Computed properties of BaNbAs2O8 (P-3m1)

BaNbAs2O8 was derived from BaNbP2O8 (P-3m1) by replacing P by As.

Method
r2SCAN: meta-GGA DFT (VASP), gave the structure
PBEsol: plane-wave DFT (VASP), relaxed for itself
MACE-MPA-0: machine-learned potential, relaxed for itself

Computing times, on virtual CPUs of a shared Intel Xeon server
Method | k-points | One run
r2SCAN (VASP) | 7×7×4 | not given
PBEsol (VASP) | 7×7×4 | not given
MS-B86bl (VASP) | 7×7×4 | not given
MACE-MPA-0 | n/a | under 1 s on 1 CPU
PBEsol+DMFT (w2dynamics) | 8×8×4 | 16 min on 8 CPUs
One run is the wall time to compute the 12-atom cell from scratch, at fixed geometry with those k-points, plus any analysis of its bands, orbitals and charges, which differs between methods. DMFT's k-points and times are for primitive cells, which can have fewer atoms, and one run covers its bands and all the iterations of its loop.

A machine-learned potential finds that this structure, once disturbed, distorts and gains at least 14 meV per atom. The density of states is a broadened average over interpolated bands, and can be 20% or more from the value at the Fermi level itself.

Structure
The crystal is trigonal, P-3m1 (No. 164), with a = 5.530 Å, c = 7.313 Å. Its sites are O 2d (1/3, 2/3, 0.027), 6i (0.1636, 0.3271, 0.328); As 2d (1/3, 2/3, 0.254); Nb 1b (0, 0, 1/2); Ba 1a (0, 0, 0).

Properties
Property | r2SCAN | PBEsol | MACE-MPA-0
Formation energy (eV/atom) | −2.104 | −1.970 | −2.047
Volume per atom (Å³) | 16.14 | 16.14 | 16.85
Bulk modulus (GPa) | n/a | n/a | 55
Density of states within 0.4 eV of E_F (states/eV per atom) | 0.30 | 0.23 | n/a

It has no band gap in r2SCAN, and the states at the Fermi level are mainly Nb d. The hybrid HSE06 in the program VASP has no result, as it failed a test of convergence. Dynamical mean-field theory (PBEsol+DMFT in w2dynamics; U = 3.1 eV and J = 0.48 eV on Nb d; a static U of 2 eV on As p and 8 eV on O p) describes the paramagnet at 600 K. Such results depend on U and J, and some true Mott insulators stay metals. The paramagnet is a metal whose quasiparticles are damped, so its mass enhancement is rough. It has a mass enhancement of 2.4 and unscreened d moments of up to 0.7 μB.

Stability
At 0 K, MACE-MPA-0 finds it unstable, with imaginary vibration at the zone centre (down to 81i cm⁻¹).